Relaxed structures: TiSnS4

The amount of Ga in TiSnS4 was varied, by putting it in place of one Ti atom in cells of 36 and 24 atoms. In each cell the atoms and the lattice relaxed.

TiSnS4 (C2/m), relaxed in r2SCAN+rVV10 (VASP):
{"group": "C2/m", "cell": {"a": 13.149, "b": 3.534, "c": 6.236, "beta": 117.44}, "sites": [["S", "4i", 0.1203, 0.5, 0.966], ["S", "4i", 0.1233, 0, 0.4449], ["Sn", "2d", 0, 0.5, 0.5], ["Ti", "2a", 0, 0, 0]]}

TiSnS4 (C2/m), relaxed in LDA (CP2K):
{"group": "C2/m", "cell": {"a": 12.384, "b": 3.486, "c": 6.192, "beta": 118.77}, "sites": [["S", "4i", 0.1284, 0.5, 0.9743], ["S", "4i", 0.1314, 0, 0.4448], ["Sn", "2d", 0, 0.5, 0.5], ["Ti", "2a", 0, 0, 0]]}

Ga substituting for Ti in TiSnS4 (C2/m), 16.7% Ga, relaxed in PBE+D3(BJ) (VASP):
{"group": "C2/m", "cell": {"a": 12.882, "b": 10.645, "c": 12.5, "beta": 120.75}, "sites": [["Ga", "2a", 0, 0, 0], ["S", "4i", 0.1249, 0.5, 0.1441], ["S", "4i", 0.1253, 0, 0.9013], ["S", "4i", 0.1301, 0.5, 0.6356], ["S", "4i", 0.1328, 0, 0.4111], ["S", "8j", 0.1239, 0.1656, 0.6425], ["S", "8j", 0.1281, 0.336, 0.4054], ["S", "8j", 0.1303, 0.3316, 0.9071], ["S", "8j", 0.1303, 0.1716, 0.1394], ["Sn", "4i", 0.0146, 0.5, 0.7492], ["Sn", "8j", 0.0113, 0.1664, 0.248], ["Ti", "2c", 0, 0, 0.5], ["Ti", "4g", 0, 0.343, 0], ["Ti", "4h", 0, 0.3235, 0.5]]}

Ga substituting for Ti in TiSnS4 (C2/m), 16.7% Ga, relaxed in LDA (CP2K):
{"group": "C2/m", "cell": {"a": 12.641, "b": 10.537, "c": 12.277, "beta": 120.31}, "sites": [["Ga", "2a", 0, 0, 0], ["S", "4i", 0.0034, 0, 0.6358], ["S", "4i", 0.0171, 0.5, 0.1444], ["S", "4i", 0.2217, 0.5, 0.5874], ["S", "4i", 0.2238, 0, 0.0974], ["S", "8j", 0.0081, 0.1725, 0.14], ["S", "8j", 0.0173, 0.3349, 0.6432], ["S", "8j", 0.2221, 0.1639, 0.5929], ["S", "8j", 0.2229, 0.3314, 0.0913], ["Sn", "4i", 0.2308, 0, 0.7484], ["Sn", "8j", 0.2351, 0.1666, 0.2477], ["Ti", "2d", 0, 0.5, 0.5], ["Ti", "4g", 0, 0.3453, 0], ["Ti", "4h", 0, 0.1787, 0.5]]}

Ga substituting for Ti in TiSnS4 (C2/m), 25% Ga, relaxed in PBE+D3(BJ) (VASP):
{"group": "C2/m", "cell": {"a": 12.455, "b": 7.13, "c": 12.506, "beta": 118.83}, "sites": [["Ga", "2a", 0, 0, 0], ["S", "4i", 0.0087, 0.5, 0.3703], ["S", "4i", 0.0144, 0, 0.3739], ["S", "4i", 0.2232, 0, 0.1294], ["S", "4i", 0.2236, 0.5, 0.1336], ["S", "8j", 0.0161, 0.2549, 0.8722], ["S", "8j", 0.2244, 0.2517, 0.6311], ["Sn", "4e", 0.25, 0.25, 0], ["Sn", "4i", 0.2452, 0.5, 0.4956], ["Ti", "2b", 0, 0.5, 0], ["Ti", "4h", 0, 0.2469, 0.5]]}

Ga substituting for Ti in TiSnS4 (C2/m), 25% Ga, relaxed in r2SCAN+rVV10 (VASP):
{"group": "C2/m", "cell": {"a": 12.449, "b": 7.142, "c": 12.834, "beta": 117.92}, "sites": [["Ga", "2a", 0, 0, 0], ["S", "4i", 0.0146, 0.5, 0.3765], ["S", "4i", 0.0156, 0, 0.3774], ["S", "4i", 0.2211, 0, 0.1241], ["S", "4i", 0.222, 0.5, 0.1279], ["S", "8j", 0.0189, 0.2538, 0.8772], ["S", "8j", 0.2234, 0.2505, 0.6258], ["Sn", "4e", 0.25, 0.25, 0], ["Sn", "4i", 0.2493, 0.5, 0.4992], ["Ti", "2b", 0, 0.5, 0], ["Ti", "4h", 0, 0.2498, 0.5]]}

Ga substituting for Ti in TiSnS4 (C2/m), 25% Ga, relaxed in LDA (CP2K):
{"group": "C2/m", "cell": {"a": 12.341, "b": 7.061, "c": 12.257, "beta": 119.19}, "sites": [["Ga", "2a", 0, 0, 0], ["S", "4i", 0.0072, 0.5, 0.3681], ["S", "4i", 0.0141, 0, 0.3726], ["S", "4i", 0.2238, 0, 0.1309], ["S", "4i", 0.2241, 0.5, 0.1353], ["S", "8j", 0.015, 0.2557, 0.8706], ["S", "8j", 0.2238, 0.2518, 0.6325], ["Sn", "4e", 0.25, 0.25, 0], ["Sn", "4i", 0.2437, 0.5, 0.4944], ["Ti", "2b", 0, 0.5, 0], ["Ti", "4h", 0, 0.2454, 0.5]]}
